Crystal record: Ti4STe7 (Pm)

This crystal was modelled from Mo4STe7 (Pm; itself made from MoTe2 by substitution) by replacing Mo by Ti.

The geometry is from rev-vdW-DF2 (VASP, 450 eV cutoff) under symmetry constraints.

Computing times, on virtual CPUs of a shared server
Method | k-points | One run
rev-vdW-DF2 (VASP) | 6×10×3 | 4 min on 12 CPUs
One run is the wall time to compute the 12-atom cell from scratch, at fixed geometry with those k-points, plus any analysis of its bands, orbitals and charges, which differs between methods.

An atom moved by 0.8 Å as the cell relaxed, so its bonds may not be those that it was built with. The formation energy's elemental references include the S8 molecule.

Property | rev-vdW-DF2
Formation energy (eV/atom) | −0.700
Volume per atom (Å³) | 26.01

It has no band gap in rev-vdW-DF2.

The crystal is monoclinic (Pm). Its primitive cell in extended XYZ format, in Å:
12
Lattice="6.3601 -0.4236 0 0 0 3.6921 1.1311 -13.3661 0" pbc="T T T"
S 2.327 -11.636 0
Ti 2.93 -3.406 0
Ti 1.469 -10.297 1.846
Ti 6.116 -3.671 1.846
Ti 4.456 -10.44 0
Te 2.557 -8.407 0
Te 1.983 -1.564 1.846
Te 1.761 -5.137 1.846
Te 5.745 -8.774 1.846
Te 5.184 -1.817 0
Te 4.932 -5.365 0
Te 5.486 -12.226 1.846